Crystal record: Ca2CoSi2O7 (P-421m)

The starting structure is Crystallography Open Database 9006926.

Method
VASP relaxed the atoms and the lattice in PBE+U, with PBE PAW potentials (O, Si, Ca_pv, Co), a 520 eV cutoff, Gaussian smearing of 0.05 eV, U = 3.32 eV on Co d and 3×3×5 k-points along the computed cell's own vectors. r2SCAN was run once at that geometry, with no U, from the same starting spins. The spins are collinear and spin–orbit coupling is left out, so no moment has an orbital part. An atom's moment is the part within a sphere round it, so the atoms' moments needn't add up to the cell's. In a test, such moments on V to Ni lay typically 0.2 to 0.4 μB from measured ordered moments. In a test, a search of spin orders like the one below ended with antiparallel spins for three in four known antiferromagnets, and with parallel ones for seven in eight ferromagnets.

Computing times, on virtual CPUs of a shared Intel Xeon server
Method | k-points | Work | Runs | Total CPU time
PBE+U (VASP) | 3×3×5 | 1 cell of 24 atoms, relaxed | 4 | 53 min
r2SCAN (VASP) | 3×3×5 | 1 cell of 24 atoms, fixed geometry | 1 | 40 min
A total includes any relaxation, mostly from another method's geometry, and further runs for band edges, spin states, other properties or references, whose cells and meshes can differ.

The PBE+U formation energy is against the pure elements, each relaxed by the same method but with no U on Co. It includes the fitted corrections of Wang et al. (2021) that the Materials Project uses: −0.687 eV for each O and −1.638 eV for each Co. In a test on known compounds, such values lay typically 0.05 eV per atom from measured enthalpies, and over 0.18 in one case of ten. It doesn't show whether the crystal is stable against other compounds.

Structure
The crystal is tetragonal (P-421m). Its 24-atom cell in fractional coordinates:
a, b, c = 7.898, 7.898, 5.064 Å; α, β, γ = 90°, 90°, 90°
O 0 0.5 0.8146
O 0.5 0 0.1854
O 0.1434 0.3566 0.2498
O 0.3566 0.8566 0.7502
O 0.8566 0.6434 0.2498
O 0.6434 0.1434 0.7502
O 0.0821 0.1856 0.7767
O 0.1856 0.9179 0.2233
O 0.9179 0.8144 0.7767
O 0.8144 0.0821 0.2233
O 0.5821 0.3144 0.2233
O 0.6856 0.5821 0.7767
O 0.4179 0.6856 0.2233
O 0.3144 0.4179 0.7767
Si 0.141 0.359 0.9314
Si 0.359 0.859 0.0686
Si 0.859 0.641 0.9314
Si 0.641 0.141 0.0686
Ca 0.3292 0.1708 0.4994
Ca 0.1708 0.6708 0.5006
Ca 0.6708 0.8292 0.4994
Ca 0.8292 0.3292 0.5006
Co 0 0 0
Co 0.5 0.5 0

Spin moments in μB, in the same order of atoms:
PBE+U: 0.00 0.00 0.00 0.00 0.00 0.00 0.04 0.04 0.04 0.04 −0.04 −0.04 −0.04 −0.04 0.00 0.00 0.00 0.00 0.00 0.00 0.00 0.00 2.70 −2.70
r2SCAN: 0.00 0.00 0.00 0.00 0.00 0.00 0.05 0.05 0.05 0.05 −0.05 −0.05 −0.05 −0.05 0.00 0.00 0.00 0.00 0.00 0.00 0.00 0.00 2.65 −2.65

Results
Net spin moment of the 24-atom cell: PBE+U gives 0.00 μB, r2SCAN gives 0.00 μB
Formation energy: PBE+U gives −3.080 eV/atom
Volume: PBE+U gives 13.16 Å³ per atom

In PBE+U the state given has antiparallel spins that cancel, and a gap at the computed k-points. Its spins started with sizes of 4 μB on Co. The crystal was first relaxed from a start with parallel spins, and one other pattern of signs was then tried at that geometry. That lay 4 meV per atom of Co below the first state, so it was relaxed in its turn and is the one given. The first had parallel spins, with a net moment of 6.00 μB for this cell. So small a difference leaves the true order open. The relaxation kept the symmetry of the atoms and their starting spins. Any distortions of under 0.02 Å were then averaged out.

Experiment
The measured lattice constant a is 7.8417 Å (Hagiya et al., 1993; the middle of 3 reports), while PBE+U gives 7.898 Å. The measured lattice constant c is 5.0249 Å (Hagiya et al., 1993; the middle of 3 reports), while PBE+U gives 5.064 Å. The measured ordered moment of Co is 3.1 μB at 2 K (Soda et al., 2017; it includes the orbital moment), while PBE+U gives 2.70 μB. The measured magnetic order is antiferromagnetic at 4 K (Soda et al., 2017).